Relaxed structures: AlCu

Films of AlCu with (001) faces were cut to different thicknesses. Each has the bulk's composition, and bare surfaces. Indices refer to the conventional cell of the ordered crystal (C2/m). The in-plane lattice was held at the bulk's, and all atoms relaxed.

AlCu (C2/m), relaxed in PBE (VASP):
{"group": "C2/m", "cell": {"a": 8.734, "b": 2.854, "c": 8.979, "beta": 101.05}, "sites": [["Al", "4i", 0.1182, 0.5, 0.6675], ["Al", "4i", 0.1206, 0, 0.9314], ["Cu", "4i", 0.1273, 0, 0.433], ["Cu", "4i", 0.1312, 0.5, 0.1866]]}

The (001) surface of AlCu (C2/m), 4.3 Å film, relaxed in PBE (VASP):
4
Lattice="2.8542 0 0 -1.4271 4.3679 0 0 0 16.2263" pbc="T T F"
Cu 1.427 2.489 6.852
Al 0 0.526 7.267
Al 0 3.163 8.96
Cu 1.427 1.2 9.374

The (001) surface of AlCu (C2/m), 13.0 Å film, relaxed in PBE (VASP):
12
Lattice="2.8542 0 0 -1.4271 4.3679 0 0 0 24.8743" pbc="T T F"
Cu 1.427 2.121 6.827
Al 0 0.19 7.271
Al 0 2.709 8.782
Cu 1.427 0.784 9.652
Al 1.427 3.462 11.033
Cu 0 1.504 11.775
Cu 0 4.03 13.099
Al 1.427 2.073 13.841
Cu 0 0.382 15.222
Al 0 2.826 16.093
Al 1.427 0.977 17.603
Cu 1.427 3.414 18.047

The (001) surface of AlCu (C2/m), 21.6 Å film, relaxed in PBE (VASP):
20
Lattice="2.8542 0 0 -1.4271 4.3679 0 0 0 33.5224" pbc="T T F"
Cu 1.427 2.224 6.701
Al 0 0.295 7.177
Al 0 2.802 8.668
Cu 1.427 0.877 9.57
Al 1.427 3.514 10.924
Cu 0 1.561 11.727
Cu 0 4.042 12.968
Al 1.427 2.068 13.824
Cu 0 0.143 15.123
Al 0 2.517 16.152
Al 1.427 0.494 17.37
Cu 1.427 2.868 18.4
Al 0 0.943 19.699
Cu 0 3.338 20.554
Cu 1.427 1.45 21.796
Al 1.427 3.865 22.599
Cu 0 2.135 23.953
Al 1.427 0.21 24.855
Al 1.427 2.717 26.345
Cu 0 0.787 26.821
